Relaxed structures: RuBr3

In RuBr3, one Br atom in 18 was replaced by S, Te or I. All runs used one cell of 24 atoms, in which the atoms and the lattice relaxed.

RuBr3 (P63/mcm), relaxed in PBE+D3(BJ) (VASP):
{"group": "P6_3/mcm", "cell": {"a": 6.41, "c": 5.833}, "sites": [["Br", "6g", 0, 0.3167, 0.25], ["Ru", "2b", 0, 0, 0]]}

S substituting for Br in RuBr3 (P63/mcm), 1 in 18, relaxed in PBE+D3(BJ) (VASP):
24
Lattice="6.3815 0.0014 5.8317 -3.1899 5.525 5.8321 -3.192 -5.5258 5.8317" pbc="T T T"
Ru -0.04 0.069 2.853
Br -2.187 -3.758 4.371
Br 1.004 -1.739 4.398
Br -2.031 0.029 4.378
Br 4.349 0.015 4.371
Br 0.99 1.773 4.378
Br -2.173 3.764 4.353
Ru -0.014 0.024 5.848
Br -1.011 -1.761 7.294
Br 2.031 -0.005 7.294
Br -1.027 1.779 7.315
Ru -0.006 0.01 8.754
Br 1.018 -1.763 10.2
Br -2.032 0.002 10.205
Br 1.014 1.761 10.205
Ru 3.153 -5.461 11.715
Ru 0.001 -0.002 11.652
S 2.3 -3.983 13.113
Br -0.99 -1.768 13.119
Br -4.323 0.009 13.121
Br 2.026 -0.026 13.119
Br -1.015 1.758 13.107
Br 2.154 3.749 13.121
Ru -0.003 0.006 14.58

S substituting for Br in RuBr3 (P63/mcm), 1 in 18, relaxed in r2SCAN+rVV10 (VASP):
24
Lattice="6.3982 -0.0149 5.8479 -3.2023 5.5465 5.8372 -3.1862 -5.5484 5.8479" pbc="T T T"
Ru -0.035 0.061 2.794
Br -2.164 3.749 4.34
Br -2.18 -3.742 4.407
Br 0.984 -1.704 4.412
Br -1.982 0.012 4.401
Br 4.33 0.017 4.407
Br 0.981 1.723 4.401
Ru -0.005 0.009 5.948
Br -1.015 -1.795 7.338
Br 2.062 -0.018 7.338
Br -1.031 1.786 7.352
Ru -0.001 0.002 8.761
Br 1.025 -1.776 10.205
Br -2.038 -0.004 10.2
Br 1.023 1.763 10.2
Ru 0.003 -0.006 11.615
Ru 3.172 -5.494 11.697
S 2.333 -4.04 13.118
Br -4.327 -0.01 13.108
Br -0.99 1.714 13.146
Br 2.172 3.742 13.108
Br -0.975 -1.727 13.159
Br 1.983 -0.019 13.159
Ru -0.002 0.003 14.709

Te substituting for Br in RuBr3 (P63/mcm), 1 in 18, relaxed in PBE+D3(BJ) (VASP):
24
Lattice="6.3487 -0.0631 5.8824 -3.2004 5.5433 5.8505 -3.1197 -5.5297 5.8824" pbc="T T T"
Ru -0.035 0.061 2.849
Br -2.164 3.748 4.337
Br -2.114 -3.755 4.399
Br 1.009 -1.747 4.42
Br 4.309 -0.046 4.399
Br -1.972 -0.018 4.463
Br 1.002 1.699 4.463
Ru 0.021 -0.036 5.965
Br -0.963 -1.855 7.377
Br 2.088 -0.093 7.377
Br -1.002 1.736 7.396
Ru 0.024 -0.041 8.814
Br -2.012 -0.045 10.245
Br 1.045 1.72 10.245
Br 1.055 -1.828 10.261
Ru 0.026 -0.046 11.669
Ru 3.174 -5.497 11.795
Te 2.132 -3.693 13.241
Br -0.973 -1.774 13.192
Br -4.299 0.023 13.172
Br 2.023 -0.044 13.192
Br -0.971 1.682 13.182
Br 2.13 3.734 13.172
Ru 0.026 -0.045 14.714

Te substituting for Br in RuBr3 (P63/mcm), 1 in 18, relaxed in r2SCAN+rVV10 (VASP):
24
Lattice="6.3756 -0.0633 5.8838 -3.2175 5.5728 5.8557 -3.133 -5.5531 5.8838" pbc="T T T"
Ru -0.036 0.063 2.833
Br -2.179 3.775 4.349
Br -2.125 -3.778 4.407
Br 1.001 -1.733 4.425
Br 4.334 -0.049 4.407
Br -1.965 -0.019 4.468
Br 0.999 1.692 4.468
Ru 0.019 -0.033 5.99
Br -0.968 -1.858 7.385
Br 2.093 -0.091 7.385
Br -1.008 1.746 7.402
Ru 0.019 -0.033 8.813
Br -2.019 -0.035 10.239
Br 1.04 1.731 10.239
Br 1.052 -1.823 10.254
Ru 0.022 -0.039 11.652
Ru 3.187 -5.52 11.802
Te 2.155 -3.733 13.243
Br -0.972 -1.758 13.195
Br -4.325 0.021 13.178
Br 2.009 -0.037 13.195
Br -0.969 1.678 13.187
Br 2.145 3.756 13.178
Ru 0.024 -0.041 14.738

I substituting for Br in RuBr3 (P63/mcm), 1 in 18, relaxed in PBE+D3(BJ) (VASP):
24
Lattice="6.4252 -0.0251 5.8476 -3.2377 5.6079 5.8513 -3.1909 -5.577 5.8476" pbc="T T T"
Ru 0 0 2.935
Br -2.163 -3.824 4.367
Br 1.028 -1.78 4.398
Br -2.019 -0.031 4.416
Br 4.394 -0.039 4.367
Br 1.037 1.733 4.416
Br -2.217 3.84 4.369
Ru 0.014 -0.024 5.865
Br -0.992 -1.784 7.326
Br 2.041 -0.033 7.326
Br -1.01 1.749 7.308
Ru 0.003 -0.005 8.771
Br 1.015 -1.758 10.247
Br -2.032 0.004 10.223
Br 1.012 1.761 10.223
Ru 3.229 -5.593 11.684
Ru -0.008 0.014 11.691
Br -1.046 -1.732 13.15
Br 2.023 0.04 13.15
I 2.138 -3.704 13.164
Br -4.408 0.025 13.157
Br -1.021 1.768 13.155
Br 2.182 3.83 13.157
Ru -0.005 0.009 14.615

I substituting for Br in RuBr3 (P63/mcm), 1 in 18, relaxed in r2SCAN+rVV10 (VASP):
24
Lattice="6.4598 -0.0238 5.8305 -3.252 5.6326 5.8321 -3.2093 -5.6063 5.8305" pbc="T T T"
Ru 0.001 -0.001 2.917
Br -2.177 -3.85 4.355
Br 1.027 -1.778 4.383
Br -2.015 -0.036 4.406
Br 4.423 -0.04 4.355
Br 1.039 1.727 4.406
Br -2.231 3.864 4.359
Ru 0.015 -0.027 5.86
Br -0.993 -1.792 7.307
Br 2.048 -0.036 7.307
Br -1.012 1.753 7.287
Ru 0.003 -0.005 8.74
Br 1.016 -1.759 10.21
Br -2.033 0.004 10.188
Br 1.013 1.763 10.188
Ru 3.244 -5.619 11.65
Ru -0.008 0.013 11.649
I 2.154 -3.73 13.125
Br -1.046 -1.732 13.109
Br -4.436 0.02 13.113
Br 2.023 0.04 13.109
Br -1.019 1.765 13.116
Br 2.201 3.852 13.113
Ru -0.003 0.005 14.577
